Relaxed structures: NaOH

One point defect at a time was put into NaOH: O vacancy; Na vacancy; H interstitial. The perfect cell has 24 atoms. Its lattice was held, and the atoms relaxed.

A neutral H interstitial in NaOH (P21/m), 24-atom cell, spin-polarized, relaxed in PBEsol (VASP):
25
Lattice="-1.7962 -3.3708 -5.3959 1.7962 -3.3708 5.3959 -5.0169 0 5.4457" pbc="T T T"
H -2.7 -4.214 -2.141
O -2.614 -4.214 -1.167
Na -0.834 -5.78 -0.879
Na -0.834 -2.647 -0.879
Na -4.415 -2.633 -0.836
Na -6.105 -4.214 1.133
Na -2.708 -4.214 1.113
O -1.029 -5.888 1.35
O -4.421 -2.559 1.431
O -1.029 -2.539 1.35
Na -2.731 -0.843 1.439
H -0.802 -5.988 2.297
H -0.802 -2.439 2.297
H -4.313 -2.523 2.404
H -0.725 -4.214 2.652
H -4.191 -4.214 3.238
H -4.696 -0.843 3.387
O -0.165 -4.214 3.484
O -4.137 -4.214 4.216
H -0.886 -4.214 4.217
O -4.189 -0.843 4.22
Na -2.619 -2.423 4.56
Na -4.171 -4.214 6.484
O -2.625 -2.497 6.827
H -2.517 -2.533 7.8
